Relaxed structures from a DFT study of B on Mg's site in MgO (Fm-3m); neutral, B relaxed off the site

They can include metastable forms, forms that only their symmetry keeps from distorting, and reference structures, such as a clean host or a free molecule. Many lattices were held, and may come from another functional.

A supercell with the defect (1 B, 31 Mg and 32 O atoms, net moment 1 μB), relaxed in r2SCAN:
64
Lattice="0 8.3859 0 -8.3859 0 0 0 0 8.3859" pbc="T T T"
Mg -6.266 2.013 0.005
O -4.171 2.096 0.007
Mg -2.163 2.163 0.013
O -6.296 4.128 0.002
O -2.096 4.17 0.007
O -4.128 6.296 0.002
Mg -2.014 6.266 0.005
O -1.884 0.098 0.099
O -0.097 1.884 0.099
B -0.388 0.388 0.39
O -0.098 0.097 1.885
Mg -6.266 0.003 2.015
Mg -0.003 6.266 2.015
O -4.171 0.005 2.098
O -6.303 2.09 2.092
Mg -4.204 2.109 2.11
O -2.12 2.12 2.122
Mg -6.292 4.195 2.086
O -4.203 4.203 2.101
Mg -2.108 4.205 2.11
O -0.005 4.17 2.098
O -6.302 6.302 2.077
Mg -4.195 6.292 2.086
O -2.09 6.303 2.092
Mg -2.163 0.011 2.165
Mg -0.011 2.162 2.164
O -6.296 0 4.13
O -0.001 6.296 4.13
O -2.096 0.005 4.172
Mg -6.292 2.084 4.197
O -4.203 2.099 4.205
Mg -2.108 2.108 4.207
O -0.005 2.096 4.172
Mg -8.382 4.208 4.209
O -6.294 4.192 4.194
Mg -4.204 4.204 4.206
O -2.099 4.203 4.205
Mg -6.3 6.3 4.185
O -4.192 6.294 4.194
Mg -2.084 6.292 4.197
Mg -8.378 8.377 4.163
Mg -4.207 8.382 4.21
O -8.382 8.381 6.108
O -4.128 0 6.298
Mg -2.014 0.003 6.268
Mg -0.003 2.013 6.268
O -6.302 2.075 6.304
Mg -4.195 2.084 6.294
O -2.09 2.09 6.305
O -0.001 4.128 6.298
Mg -6.3 4.183 6.302
O -4.192 4.192 6.296
Mg -2.084 4.195 6.294
O -6.288 6.288 6.29
Mg -4.184 6.301 6.302
O -2.076 6.302 6.304
Mg -8.376 6.353 6.355
Mg -6.354 8.376 6.355
Mg -8.378 4.161 8.379
Mg -4.207 4.207 8.384
O -8.382 6.107 8.383
Mg -6.354 6.353 8.378
O -6.107 8.381 8.383
Mg -4.161 8.378 8.379

A supercell with the defect (1 B, 107 Mg and 108 O atoms, net moment 1 μB), relaxed in r2SCAN:
216
Lattice="0 12.5789 0 -12.5789 0 0 0 0 12.5789" pbc="T T T"
O -6.274 0.001 0.002
Mg -4.23 0.006 0.006
Mg -10.466 2.009 0.003
O -8.359 2.11 0.003
Mg -6.292 2.105 0
O -4.194 2.092 0.009
Mg -2.164 2.163 0.013
O -10.515 4.149 0.007
O -6.285 4.195 0.002
Mg -4.21 4.21 0.001
O -2.092 4.194 0.009
Mg -0.006 4.23 0.006
O -8.385 6.275 0
O -4.195 6.285 0.002
Mg -2.105 6.292 0
O -0.001 6.274 0.002
O -10.463 8.357 -0.001
O -6.275 8.385 0
O -2.11 8.359 0.003
O -8.357 10.463 -0.001
O -4.149 10.515 0.007
Mg -2.01 10.466 0.003
O -1.887 0.102 0.102
O -0.102 1.886 0.102
B -0.392 0.392 0.392
O -0.102 0.101 1.887
Mg -10.465 0.002 2.01
Mg -0.003 10.465 2.01
O -8.359 0.002 2.111
Mg -6.292 -0.001 2.106
O -4.194 0.009 2.093
O -10.501 2.093 2.093
Mg -8.38 2.092 2.092
O -6.285 2.101 2.102
Mg -4.211 2.115 2.115
O -2.123 2.123 2.124
Mg -10.476 4.188 2.093
O -8.389 4.19 2.097
Mg -6.297 4.199 2.1
O -4.201 4.201 2.101
Mg -2.114 4.211 2.115
O -0.009 4.193 2.093
O -10.483 6.277 2.094
Mg -8.388 6.291 2.095
O -6.292 6.292 2.098
Mg -4.199 6.297 2.1
O -2.101 6.285 2.102
Mg 0.001 6.292 2.106
Mg -10.486 8.388 2.079
O -8.387 8.387 2.097
Mg -6.291 8.388 2.095
O -4.19 8.389 2.097
Mg -2.092 8.38 2.092
O -0.002 8.359 2.111
O -10.501 10.501 2.086
Mg -8.388 10.486 2.079
O -6.277 10.483 2.094
Mg -4.188 10.476 2.093
O -2.093 10.501 2.093
Mg -2.164 0.013 2.164
Mg -0.013 2.163 2.164
O -10.515 0.006 4.149
O -0.006 10.515 4.15
O -6.285 0.001 4.196
Mg -4.21 0.001 4.21
O -2.092 0.009 4.194
Mg -0.006 0.006 4.231
Mg -10.476 2.092 4.189
O -8.389 2.097 4.191
Mg -6.297 2.099 4.2
O -4.201 2.1 4.202
Mg -2.114 2.115 4.212
O -0.009 2.092 4.194
O -10.488 4.189 4.189
Mg -8.39 4.194 4.195
O -6.294 4.196 4.197
Mg -4.203 4.203 4.203
O -2.1 4.201 4.202
Mg 0 4.21 4.21
Mg -10.482 6.292 4.191
O -8.389 6.29 4.193
Mg -6.295 6.295 4.196
O -4.196 6.294 4.197
Mg -2.099 6.297 4.2
O -0.001 6.285 4.196
Mg -12.576 8.389 4.181
O -10.485 8.39 4.184
Mg -8.391 8.39 4.189
O -6.29 8.389 4.193
Mg -4.194 8.39 4.195
O -2.097 8.389 4.191
Mg -10.49 10.489 4.169
O -8.39 10.485 4.184
Mg -6.292 10.482 4.191
O -4.189 10.488 4.189
Mg -2.093 10.476 4.189
Mg -8.389 12.576 4.181
O -8.385 -0.001 6.275
O -4.195 0.001 6.286
Mg -2.105 -0.001 6.293
O -0.001 0.001 6.275
O -10.483 2.094 6.278
Mg -8.388 2.094 6.292
O -6.292 2.098 6.293
Mg -4.199 2.099 6.298
O -2.101 2.101 6.286
Mg 0.001 2.105 6.293
Mg -10.482 4.191 6.293
O -8.389 4.192 6.29
Mg -6.295 4.196 6.295
O -4.196 4.196 6.294
Mg -2.099 4.199 6.298
O -0.001 4.195 6.286
Mg -12.577 6.292 6.293
O -10.483 6.287 6.288
Mg -8.389 6.291 6.292
O -6.291 6.291 6.292
Mg -4.196 6.295 6.295
O -2.098 6.292 6.293
Mg -10.482 8.389 6.287
O -8.386 8.386 6.286
Mg -6.291 8.389 6.292
O -4.192 8.389 6.29
Mg -2.094 8.388 6.292
O 0 8.385 6.275
Mg -12.576 10.473 6.284
O -10.485 10.485 6.27
Mg -8.389 10.482 6.286
O -6.287 10.483 6.288
Mg -4.191 10.482 6.293
O -2.094 10.483 6.278
Mg -10.473 12.576 6.284
Mg -6.293 12.577 6.293
Mg -12.565 12.564 8.338
O -6.275 0 8.386
O -2.111 0.002 8.36
Mg -10.486 2.079 8.389
O -8.387 2.096 8.387
Mg -6.292 2.095 8.389
O -4.19 2.097 8.39
Mg -2.092 2.092 8.381
O -0.003 2.11 8.36
Mg -12.576 4.18 8.389
O -10.485 4.183 8.39
Mg -8.391 4.188 8.391
O -6.29 4.192 8.389
Mg -4.194 4.194 8.39
O -2.097 4.19 8.39
Mg -10.482 6.286 8.389
O -8.386 6.285 8.387
Mg -6.291 6.291 8.389
O -4.192 6.29 8.389
Mg -2.094 6.292 8.389
O 0 6.275 8.385
Mg -12.573 8.393 8.393
O -10.479 8.381 8.382
Mg -8.388 8.388 8.389
O -6.285 8.386 8.387
Mg -4.188 8.391 8.391
O -2.096 8.387 8.387
Mg -10.489 10.489 8.392
O -8.381 10.479 8.382
Mg -6.286 10.482 8.389
O -4.183 10.485 8.39
Mg -2.079 10.486 8.389
O 0.001 10.463 8.358
O -10.463 12.577 8.358
Mg -8.393 12.573 8.393
Mg -4.18 12.577 8.389
O -12.576 12.575 10.295
O -4.149 0.007 10.516
Mg -2.01 0.003 10.466
Mg -0.003 2.009 10.466
O -10.501 2.086 10.502
Mg -8.388 2.079 10.486
O -6.277 2.094 10.483
Mg -4.188 2.093 10.476
O -2.093 2.093 10.502
O -0.006 4.149 10.516
Mg -10.49 4.169 10.49
O -8.39 4.183 10.486
Mg -6.292 4.191 10.482
O -4.189 4.189 10.489
Mg -2.093 4.188 10.476
Mg -12.576 6.283 10.474
O -10.485 6.269 10.485
Mg -8.389 6.286 10.482
O -6.287 6.287 10.483
Mg -4.19 6.292 10.482
O -2.094 6.277 10.483
O -12.578 8.357 10.463
Mg -10.488 8.391 10.489
O -8.381 8.381 10.479
Mg -6.286 8.389 10.482
O -4.183 8.39 10.486
Mg -2.079 8.389 10.486
Mg -12.567 10.537 10.538
O -10.478 10.478 10.479
Mg -8.391 10.489 10.489
O -6.269 10.485 10.485
Mg -4.169 10.49 10.49
O -2.086 10.501 10.502
Mg -10.538 12.566 10.538
O -8.357 12.577 10.463
Mg -6.283 12.576 10.474
Mg -8.389 4.18 12.577
Mg -10.473 6.283 12.576
Mg -6.292 6.292 12.577
Mg -12.565 8.337 12.565
Mg -8.393 8.393 12.574
Mg -4.18 8.389 12.577
O -12.576 10.295 12.576
Mg -10.538 10.537 12.567
Mg -6.283 10.474 12.576
O -10.295 12.575 12.576
Mg -8.337 12.565 12.565

A supercell with the defect (1 B, 31 Mg and 32 O atoms, net moment 1 μB), relaxed in HSE06 with r2SCAN's correction to the forces for the k-mesh:
64
Lattice="0 8.3936 0 -8.3936 0 0 0 0 8.3936" pbc="T T T"
Mg -6.271 2.015 0.006
O -4.173 2.097 0.007
Mg -2.166 2.166 0.014
O -6.302 4.129 0.002
O -2.098 4.173 0.007
O -4.129 6.302 0.002
Mg -2.015 6.271 0.006
O -1.876 0.1 0.102
O -0.1 1.876 0.102
B -0.394 0.394 0.396
O -0.1 0.1 1.877
Mg -6.271 0.004 2.017
Mg -0.004 6.271 2.017
O -4.173 0.005 2.099
O -6.308 2.092 2.094
Mg -4.208 2.11 2.112
O -2.124 2.123 2.125
Mg -6.297 4.198 2.088
O -4.207 4.207 2.102
Mg -2.11 4.208 2.112
O -0.005 4.173 2.099
O -6.308 6.308 2.078
Mg -4.199 6.297 2.088
O -2.092 6.308 2.094
Mg -2.166 0.012 2.168
Mg -0.012 2.166 2.168
O -6.302 0 4.131
O 0 6.302 4.131
O -2.098 0.005 4.175
Mg -6.297 2.086 4.2
O -4.207 2.101 4.209
Mg -2.11 2.11 4.21
O -0.005 2.097 4.175
Mg -8.389 4.212 4.214
O -6.3 4.196 4.198
Mg -4.208 4.208 4.21
O -2.101 4.207 4.209
Mg -6.306 6.306 4.189
O -4.196 6.299 4.198
Mg -2.086 6.297 4.2
Mg -8.385 8.385 4.167
Mg -4.212 8.389 4.214
O -8.39 8.39 6.11
O -4.129 0 6.304
Mg -2.015 0.004 6.273
Mg -0.004 2.015 6.273
O -6.308 2.076 6.31
Mg -4.199 2.086 6.299
O -2.092 2.092 6.31
O 0 4.129 6.304
Mg -6.306 4.187 6.308
O -4.196 4.196 6.301
Mg -2.086 4.198 6.299
O -6.295 6.295 6.296
Mg -4.187 6.306 6.308
O -2.076 6.308 6.31
Mg -8.385 6.362 6.364
Mg -6.363 8.385 6.364
Mg -8.385 4.165 8.387
Mg -4.212 4.212 8.391
O -8.39 6.109 8.391
Mg -6.363 6.362 8.387
O -6.109 8.39 8.391
Mg -4.165 8.385 8.387

A supercell with the defect (1 B, 31 Mg and 32 O atoms, net moment 1 μB), relaxed in PBEsol with r2SCAN's correction to the forces for the k-mesh:
64
Lattice="0 8.4158 0 -8.4158 0 0 0 0 8.4158" pbc="T T T"
Mg -6.29 2.022 0.006
O -4.186 2.103 0.007
Mg -2.171 2.171 0.012
O -6.32 4.142 0.002
O -2.103 4.186 0.007
O -4.142 6.319 0.002
Mg -2.022 6.29 0.005
O -1.871 0.094 0.095
O -0.094 1.87 0.095
B -0.388 0.388 0.39
O -0.093 0.094 1.873
Mg -6.29 0.004 2.024
Mg -0.004 6.29 2.024
O -4.187 0.005 2.105
O -6.326 2.099 2.1
Mg -4.22 2.115 2.117
O -2.126 2.125 2.127
Mg -6.314 4.21 2.094
O -4.217 4.217 2.108
Mg -2.115 4.22 2.117
O -0.005 4.186 2.105
O -6.325 6.325 2.086
Mg -4.21 6.314 2.094
O -2.099 6.326 2.1
Mg -2.171 0.01 2.173
Mg -0.01 2.171 2.173
O -6.319 0.001 4.144
O -0.001 6.319 4.144
O -2.104 0.005 4.188
Mg -6.314 2.092 4.212
O -4.217 2.106 4.219
Mg -2.115 2.115 4.222
O -0.005 2.103 4.188
Mg -8.412 4.223 4.225
O -6.316 4.207 4.209
Mg -4.219 4.219 4.22
O -2.106 4.217 4.219
Mg -6.323 6.323 4.201
O -4.207 6.316 4.209
Mg -2.092 6.314 4.212
Mg -8.408 8.408 4.181
Mg -4.223 8.412 4.225
O -8.413 8.412 6.134
O -4.142 0.001 6.321
Mg -2.022 0.004 6.292
Mg -0.004 2.022 6.292
O -6.325 2.083 6.327
Mg -4.211 2.092 6.316
O -2.099 2.099 6.327
O -0.001 4.142 6.321
Mg -6.323 4.199 6.325
O -4.207 4.207 6.318
Mg -2.093 4.21 6.316
O -6.311 6.311 6.312
Mg -4.199 6.323 6.325
O -2.084 6.325 6.327
Mg -8.408 6.378 6.38
Mg -6.379 8.407 6.38
Mg -8.408 4.179 8.41
Mg -4.223 4.223 8.414
O -8.413 6.132 8.414
Mg -6.379 6.378 8.409
O -6.132 8.412 8.414
Mg -4.179 8.408 8.41
